Relaxed structures: Ta2Co

Films of Ta2Co with (101) faces were cut to different thicknesses. Each has the bulk's composition, and bare surfaces. The in-plane lattice was held at the bulk's, and all atoms relaxed.

The (101) surface of Ta2Co (I4/mcm), 3.9 Å film, relaxed in PBE (GPAW):
6
Lattice="5.0002 0 0 -1.2406 4.8439 0 0 0 15.6181" pbc="T T F"
Ta 2.972 2.632 6.767
Co 4.572 0.558 6.879
Ta 0.694 4.576 7.173
Ta 0.585 2.194 8.446
Co 2.947 1.368 8.739
Ta 3.307 4.137 8.852

The (101) surface of Ta2Co (I4/mcm), 5.8 Å film, relaxed in PBE (GPAW):
9
Lattice="5.0002 0 0 -1.2406 4.8439 0 0 0 17.5494" pbc="T T F"
Ta 3.251 2.704 6.663
Co 4.346 0.411 6.821
Ta 0.631 4.624 7.27
Ta 0.642 2.156 8.453
Co 3.134 1.437 8.775
Ta 3.208 4.045 9.096
Ta 0.602 4.648 10.28
Co 1.839 2.356 10.728
Ta 4.332 1.865 10.886

The (101) surface of Ta2Co (I4/mcm), 7.7 Å film, relaxed in PBE (GPAW):
12
Lattice="5.0002 0 0 -1.2406 4.8439 0 0 0 19.4806" pbc="T T F"
Ta 3.323 2.693 6.66
Co 4.393 0.403 6.837
Ta 0.672 4.651 7.275
Ta 0.625 2.168 8.472
Co 3.086 1.472 8.726
Ta 3.179 4.088 9.102
Ta 0.618 4.607 10.379
Co 1.952 2.38 10.755
Ta 4.414 1.684 11.008
Ta 3.125 4.044 12.206
Co 0.645 3.448 12.643
Ta 1.716 1.159 12.82

The (101) surface of Ta2Co (I4/mcm), 9.7 Å film, relaxed in PBE (GPAW):
15
Lattice="5.0002 0 0 -1.2406 4.8439 0 0 0 21.4118" pbc="T T F"
Ta 3.278 2.694 6.663
Co 4.375 0.407 6.827
Ta 0.652 4.638 7.278
Ta 0.612 2.161 8.455
Co 3.092 1.454 8.733
Ta 3.166 4.068 9.118
Ta 0.601 4.638 10.378
Co 1.892 2.399 10.706
Ta 4.382 1.704 11.034
Ta 3.193 4.046 12.294
Co 0.68 3.327 12.679
Ta 1.98 1.099 12.957
Ta 4.369 1.753 14.134
Co -0.652 4.309 14.585
Ta 1.835 3.814 14.749
